Relaxed structures: Sn4S5Se3

The amount of Bi in Sn4S5Se3 was varied, by putting it in place of one Sn atom (site 4 of 4) in cells of 36 and 12 atoms. In each cell the atoms and the lattice relaxed.

Sn4S5Se3 (P3m1), relaxed in LDA (VASP):
{"group": "P3m1", "cell": {"a": 3.699, "c": 23.226}, "sites": [["S", "1a", 0, 0, 0.6287], ["S", "1b", "1/3", "2/3", 0.8712], ["S", "1c", "2/3", "1/3", 0.2502], ["S", "1c", "2/3", "1/3", 0.7537], ["S", "1c", "2/3", "1/3", 0.9961], ["Se", "1a", 0, 0, 0.1179], ["Se", "1b", "1/3", "2/3", 0.3707], ["Se", "1c", "2/3", "1/3", 0.5098], ["Sn", "1a", 0, 0, 0.4401], ["Sn", "1a", 0, 0, 0.9334], ["Sn", "1b", "1/3", "2/3", 0.1871], ["Sn", "1b", "1/3", "2/3", 0.6911]]}

Sn4S5Se3 (P3m1), relaxed in r2SCAN+rVV10 (VASP):
{"group": "P3m1", "cell": {"a": 3.72, "c": 24.316}, "sites": [["S", "1a", 0, 0, 0.6325], ["S", "1b", "1/3", "2/3", 0.8748], ["S", "1c", "2/3", "1/3", 0.2464], ["S", "1c", "2/3", "1/3", 0.7512], ["S", "1c", "2/3", "1/3", 0.9935], ["Se", "1a", 0, 0, 0.1208], ["Se", "1b", "1/3", "2/3", 0.3734], ["Se", "1c", "2/3", "1/3", 0.5057], ["Sn", "1a", 0, 0, 0.4395], ["Sn", "1a", 0, 0, 0.934], ["Sn", "1b", "1/3", "2/3", 0.1866], ["Sn", "1b", "1/3", "2/3", 0.6918]]}

Sn4S5Se3 (P3m1), relaxed in optB88-vdW (SIESTA):
{"group": "P3m1", "cell": {"a": 3.819, "c": 23.552}, "sites": [["S", "1a", 0, 0, 0.6288], ["S", "1b", "1/3", "2/3", 0.8705], ["S", "1c", "2/3", "1/3", 0.2504], ["S", "1c", "2/3", "1/3", 0.7551], ["S", "1c", "2/3", "1/3", 0.9966], ["Se", "1a", 0, 0, 0.1171], ["Se", "1b", "1/3", "2/3", 0.3699], ["Se", "1c", "2/3", "1/3", 0.51], ["Sn", "1a", 0, 0, 0.4398], ["Sn", "1a", 0, 0, 0.9333], ["Sn", "1b", "1/3", "2/3", 0.1866], ["Sn", "1b", "1/3", "2/3", 0.6918]]}

Bi substituting for Sn (site 4 of 4) in Sn4S5Se3 (P3m1), 8.33% Bi, relaxed in PBE+D3(BJ) (GPAW):
{"group": "P31m", "cell": {"a": 6.474, "c": 23.575}, "sites": [["Bi", "1a", 0, 0, 0.4422], ["S", "1a", 0, 0, 0.6296], ["S", "2b", "1/3", "2/3", 0.6299], ["S", "3c", 0, 0.3335, 0.8718], ["S", "3c", 0, 0.6667, 0.995], ["S", "3c", 0, 0.6668, 0.753], ["S", "3c", 0, 0.6671, 0.2479], ["Se", "1a", 0, 0, 0.1171], ["Se", "2b", "1/3", "2/3", 0.1173], ["Se", "3c", 0, 0.3497, 0.3704], ["Se", "3c", 0, 0.6468, 0.5131], ["Sn", "1a", 0, 0, 0.9331], ["Sn", "2b", "1/3", "2/3", 0.4413], ["Sn", "2b", "1/3", "2/3", 0.9332], ["Sn", "3c", 0, 0.3329, 0.6914], ["Sn", "3c", 0, 0.3332, 0.1856]]}

Bi substituting for Sn (site 4 of 4) in Sn4S5Se3 (P3m1), 8.33% Bi, relaxed in LDA (VASP):
{"group": "P31m", "cell": {"a": 6.429, "c": 23.183}, "sites": [["Bi", "1a", 0, 0, 0.4427], ["S", "1a", 0, 0, 0.6288], ["S", "2b", "1/3", "2/3", 0.6289], ["S", "3c", 0, 0.3335, 0.8706], ["S", "3c", 0, 0.6667, 0.9954], ["S", "3c", 0, 0.6668, 0.7538], ["S", "3c", 0, 0.6671, 0.2485], ["Se", "1a", 0, 0, 0.1161], ["Se", "2b", "1/3", "2/3", 0.1164], ["Se", "3c", 0, 0.3505, 0.3703], ["Se", "3c", 0, 0.647, 0.5146], ["Sn", "1a", 0, 0, 0.9327], ["Sn", "2b", "1/3", "2/3", 0.4421], ["Sn", "2b", "1/3", "2/3", 0.9327], ["Sn", "3c", 0, 0.3329, 0.6914], ["Sn", "3c", 0, 0.3331, 0.1853]]}

Bi substituting for Sn (site 4 of 4) in Sn4S5Se3 (P3m1), 8.33% Bi, relaxed in r2SCAN+rVV10 (VASP):
{"group": "P31m", "cell": {"a": 6.47, "c": 24.293}, "sites": [["Bi", "1a", 0, 0, 0.4412], ["S", "1a", 0, 0, 0.6329], ["S", "2b", "1/3", "2/3", 0.6331], ["S", "3c", 0, 0.3334, 0.8745], ["S", "3c", 0, 0.6667, 0.9929], ["S", "3c", 0, 0.6668, 0.7514], ["S", "3c", 0, 0.6669, 0.2452], ["Se", "1a", 0, 0, 0.1197], ["Se", "2b", "1/3", "2/3", 0.1198], ["Se", "3c", 0, 0.3494, 0.3723], ["Se", "3c", 0, 0.6473, 0.509], ["Sn", "1a", 0, 0, 0.9335], ["Sn", "2b", "1/3", "2/3", 0.4404], ["Sn", "2b", "1/3", "2/3", 0.9335], ["Sn", "3c", 0, 0.3331, 0.6922], ["Sn", "3c", 0, 0.3333, 0.1855]]}

Bi substituting for Sn (site 4 of 4) in Sn4S5Se3 (P3m1), 8.33% Bi, relaxed in optB88-vdW (SIESTA):
{"group": "P31m", "cell": {"a": 6.642, "c": 23.489}, "sites": [["Bi", "1a", 0, 0, 0.443], ["S", "1a", 0, 0, 0.6287], ["S", "2b", "1/3", "2/3", 0.6292], ["S", "3c", 0, 0.3336, 0.8699], ["S", "3c", 0, 0.6667, 0.9959], ["S", "3c", 0, 0.6669, 0.7552], ["S", "3c", 0, 0.6672, 0.2492], ["Se", "1a", 0, 0, 0.1158], ["Se", "2b", "1/3", "2/3", 0.1159], ["Se", "3c", 0, 0.3464, 0.3691], ["Se", "3c", 0, 0.645, 0.5142], ["Sn", "1a", 0, 0, 0.9325], ["Sn", "2b", "1/3", "2/3", 0.4406], ["Sn", "2b", "1/3", "2/3", 0.9326], ["Sn", "3c", 0, 0.3327, 0.6921], ["Sn", "3c", 0, 0.3332, 0.1854]]}

Bi substituting for Sn (site 4 of 4) in Sn4S5Se3 (P3m1), 25% Bi, relaxed in PBE+D3(BJ) (GPAW):
12
Lattice="1.873 -3.2441 0 1.873 3.2441 0 0 0 23.8103" pbc="T T T"
Se 0 0 2.746
Sn 1.873 1.081 4.357
S 1.873 -1.081 5.822
Se 1.873 1.081 8.651
Bi 0 0 10.477
Se 1.873 -1.081 12.302
S 0 0 15.101
Sn 1.873 1.081 16.551
S 1.873 -1.081 18.002
S 1.873 1.081 20.789
Sn 0 0 22.232
S 1.873 -1.081 23.689

Bi substituting for Sn (site 4 of 4) in Sn4S5Se3 (P3m1), 25% Bi, relaxed in LDA (VASP):
12
Lattice="1.8587 -3.2193 0 1.8587 3.2193 0 0 0 23.4122" pbc="T T T"
Se 0 0 2.675
Sn 1.859 1.073 4.276
S 1.859 -1.073 5.739
Se 1.859 1.073 8.476
Bi 0 0 10.303
Se 1.859 -1.073 12.127
S 0 0 14.84
Sn 1.859 1.073 16.286
S 1.859 -1.073 17.733
S 1.859 1.073 20.417
Sn 0 0 21.854
S 1.859 -1.073 23.307

Bi substituting for Sn (site 4 of 4) in Sn4S5Se3 (P3m1), 25% Bi, relaxed in r2SCAN+rVV10 (VASP):
12
Lattice="1.8723 -3.2429 0 1.8723 3.2429 0 0 0 24.5416" pbc="T T T"
Se 0 0 2.889
Sn 1.872 1.081 4.483
S 1.872 -1.081 5.929
Se 1.872 1.081 8.983
Bi 0 0 10.795
Se 1.872 -1.081 12.607
S 0 0 15.637
Sn 1.872 1.081 17.071
S 1.872 -1.081 18.506
S 1.872 1.081 21.485
Sn 0 0 22.916
S 1.872 -1.081 24.353

Bi substituting for Sn (site 4 of 4) in Sn4S5Se3 (P3m1), 25% Bi, relaxed in optB88-vdW (SIESTA):
12
Lattice="1.9215 -3.3281 0 1.9215 3.3281 0 0 0 23.7207" pbc="T T T"
Se 0 0 2.693
Sn 1.921 1.109 4.324
S 1.921 -1.109 5.823
Se 1.921 1.109 8.572
Bi 0 0 10.429
Se 1.921 -1.109 12.287
S 0 0 15.038
Sn 1.921 1.109 16.516
S 1.921 -1.109 17.998
S 1.921 1.109 20.669
Sn 0 0 22.139
S 1.921 -1.109 23.626
